Relaxed structures: Y4As3Sb

One point defect at a time was put into Y4As3Sb: As vacancy (site 1 of 2); Y vacancy (next to 4 As and 2 Sb); Y vacancy (next to 5 As and 1 Sb). The perfect cell has 32 atoms. Its lattice was held, and the atoms relaxed.

A neutral As vacancy (site 1 of 2) in Y4As3Sb (Cmmm), 32-atom cell, relaxed in r2SCAN:
{"group": "Immm", "cell": {"a": 8.391, "b": 11.849, "c": 16.713}, "sites": [["As", "2a", 0, 0, 0], ["As", "4i", 0, 0, 0.2505], ["As", "16o", 0.2483, 0.2486, 0.3757], ["Sb", "2b", 0, 0.5, 0.5], ["Sb", "2d", 0, 0.5, 0], ["Sb", "4j", 0, 0.5, 0.2498], ["Y", "4g", 0, 0.2452, 0], ["Y", "4h", 0, 0.248, 0.5], ["Y", "8l", 0, 0.2442, 0.2509], ["Y", "8m", 0.2383, 0, 0.1247], ["Y", "8m", 0.2426, 0, 0.3728]]}

A neutral As vacancy (site 1 of 2) in Y4As3Sb (Cmmm), 32-atom cell, relaxed in PBEsol:
{"group": "Immm", "cell": {"a": 8.277, "b": 11.69, "c": 16.49}, "sites": [["As", "2a", 0, 0, 0], ["As", "4i", 0, 0, 0.2504], ["As", "16o", 0.2485, 0.2488, 0.3756], ["Sb", "2b", 0, 0.5, 0.5], ["Sb", "2d", 0, 0.5, 0], ["Sb", "4j", 0, 0.5, 0.2492], ["Y", "4g", 0, 0.2448, 0], ["Y", "4h", 0, 0.2472, 0.5], ["Y", "8l", 0, 0.244, 0.2509], ["Y", "8m", 0.2381, 0, 0.1248], ["Y", "8m", 0.241, 0, 0.3734]]}

A neutral Y vacancy (next to 4 As and 2 Sb) in Y4As3Sb (Cmmm), 32-atom cell, relaxed in r2SCAN:
{"group": "Imm2", "cell": {"a": 11.849, "b": 16.713, "c": 8.391}, "sites": [["As", "4c", 0.2426, 0.5, 0.2466], ["As", "4c", 0.2492, 0.5, 0.7476], ["As", "4d", 0, 0.1269, 0.0023], ["As", "4d", 0, 0.3736, 0.0002], ["As", "8e", 0.2498, 0.2497, 0.2499], ["Sb", "4d", 0, 0.1129, 0.5138], ["Sb", "4d", 0, 0.3733, 0.5011], ["Y", "2a", 0, 0, 0.2268], ["Y", "2b", 0, 0.5, 0.2383], ["Y", "2b", 0, 0.5, 0.7615], ["Y", "4d", 0, 0.2466, 0.7627], ["Y", "4d", 0, 0.2473, 0.2411], ["Y", "8e", 0.2415, 0.1238, 0.995], ["Y", "8e", 0.2443, 0.3759, 0.0004]]}

A neutral Y vacancy (next to 4 As and 2 Sb) in Y4As3Sb (Cmmm), 32-atom cell, relaxed in PBEsol:
{"group": "Imm2", "cell": {"a": 11.69, "b": 16.49, "c": 8.277}, "sites": [["As", "4c", 0.2448, 0.5, 0.2458], ["As", "4c", 0.2492, 0.5, 0.7475], ["As", "4d", 0, 0.1254, 0.9989], ["As", "4d", 0, 0.3729, 0.0013], ["As", "8e", 0.2496, 0.2495, 0.2494], ["Sb", "4d", 0, 0.109, 0.5201], ["Sb", "4d", 0, 0.3732, 0.5002], ["Y", "2a", 0, 0, 0.2262], ["Y", "2b", 0, 0.5, 0.2378], ["Y", "2b", 0, 0.5, 0.7623], ["Y", "4d", 0, 0.2456, 0.242], ["Y", "4d", 0, 0.2469, 0.762], ["Y", "8e", 0.2419, 0.124, 0.9953], ["Y", "8e", 0.2437, 0.3756, 0.9995]]}

A neutral Y vacancy (next to 5 As and 1 Sb) in Y4As3Sb (Cmmm), 32-atom cell, relaxed in r2SCAN:
{"group": "Imm2", "cell": {"a": 8.391, "b": 16.713, "c": 11.849}, "sites": [["As", "2a", 0, 0, 0.9917], ["As", "2b", 0, 0.5, 0.0001], ["As", "4d", 0, 0.2484, 0.0022], ["As", "8e", 0.2428, 0.3714, 0.7522], ["As", "8e", 0.2492, 0.3764, 0.2489], ["Sb", "2a", 0, 0, 0.4808], ["Sb", "2b", 0, 0.5, 0.5005], ["Sb", "4d", 0, 0.2513, 0.5007], ["Y", "2a", 0, 0, 0.7509], ["Y", "2b", 0, 0.5, 0.2441], ["Y", "2b", 0, 0.5, 0.7564], ["Y", "4d", 0, 0.2471, 0.7571], ["Y", "4d", 0, 0.2483, 0.2459], ["Y", "8e", 0.2354, 0.1228, 0.0069], ["Y", "8e", 0.2384, 0.3744, 0.9968]]}

A neutral Y vacancy (next to 5 As and 1 Sb) in Y4As3Sb (Cmmm), 32-atom cell, relaxed in PBEsol:
{"group": "Imm2", "cell": {"a": 8.277, "b": 16.49, "c": 11.69}, "sites": [["As", "2a", 0, 0, 0.9919], ["As", "2b", 0, 0.5, 0.0004], ["As", "4d", 0, 0.2486, 0.0022], ["As", "8e", 0.2454, 0.3729, 0.7525], ["As", "8e", 0.2496, 0.3761, 0.2493], ["Sb", "2a", 0, 0, 0.4749], ["Sb", "2b", 0, 0.5, 0.5006], ["Sb", "4d", 0, 0.2513, 0.5011], ["Y", "2a", 0, 0, 0.7492], ["Y", "2b", 0, 0.5, 0.2442], ["Y", "2b", 0, 0.5, 0.7567], ["Y", "4d", 0, 0.2479, 0.7575], ["Y", "4d", 0, 0.2487, 0.246], ["Y", "8e", 0.2353, 0.123, 0.0062], ["Y", "8e", 0.238, 0.3744, 0.998]]}
